Relaxed structures: AuBr

In strained AuBr, one Br atom in 16 was replaced by S or Se. All runs used one cell of 32 atoms, in which the atoms and the lattice normal to the strained plane relaxed.

AuBr (P42/ncm), under +1.2% of biaxial strain in the (001) plane, relaxed in PBE+D3(BJ) (VASP):
{"group": "P4_2/ncm", "origin": 2, "cell": {"a": 4.256, "c": 12.15}, "sites": [["Au", "4c", 0, 0, 0.5], ["Br", "4e", 0.25, 0.25, 0.1621]]}

S substituting for Br in AuBr (P42/ncm), under +1.2% of biaxial strain in the (001) plane, 1 in 16, spin-polarized, relaxed in PBE+D3(BJ) (VASP):
{"group": "Fmm2", "cell": {"a": 12.037, "b": 12.037, "c": 24.021}, "sites": [["Au", "8c", 0, 0.1239, 0.6244], ["Au", "8c", 0, 0.1269, 0.1223], ["Au", "8d", 0.1243, 0, 0.877], ["Au", "8d", 0.1264, 0, 0.3783], ["Au", "16e", 0.1242, 0.2495, 0.3767], ["Au", "16e", 0.25, 0.1254, 0.1243], ["Br", "4a", 0, 0, 0.2036], ["Br", "4a", 0, 0, 0.7066], ["Br", "4a", 0, 0, 0.959], ["Br", "8b", 0.25, 0.25, 0.2063], ["Br", "8b", 0.25, 0.25, 0.4581], ["Br", "8c", 0, 0.245, 0.5413], ["Br", "8c", 0, 0.2489, 0.7943], ["Br", "8d", 0.2475, 0, 0.5427], ["Br", "8d", 0.2476, 0, 0.7948], ["S", "4a", 0, 0, 0.4484]]}

Se substituting for Br in AuBr (P42/ncm), under +1.2% of biaxial strain in the (001) plane, 1 in 16, spin-polarized, relaxed in PBE+D3(BJ) (VASP):
{"group": "Fmm2", "cell": {"a": 12.037, "b": 12.037, "c": 24.14}, "sites": [["Au", "8c", 0, 0.1243, 0.6242], ["Au", "8c", 0, 0.1265, 0.1231], ["Au", "8d", 0.124, 0, 0.8757], ["Au", "8d", 0.1286, 0, 0.3771], ["Au", "16e", 0.1243, 0.2489, 0.3767], ["Au", "16e", 0.2496, 0.1253, 0.1245], ["Br", "4a", 0, 0, 0.2042], ["Br", "4a", 0, 0, 0.7058], ["Br", "4a", 0, 0, 0.9576], ["Br", "8b", 0.25, 0.25, 0.2061], ["Br", "8b", 0.25, 0.25, 0.4579], ["Br", "8c", 0, 0.2466, 0.5419], ["Br", "8c", 0, 0.2493, 0.7947], ["Br", "8d", 0.2464, 0, 0.7934], ["Br", "8d", 0.2497, 0, 0.5432], ["Se", "4a", 0, 0, 0.4529]]}
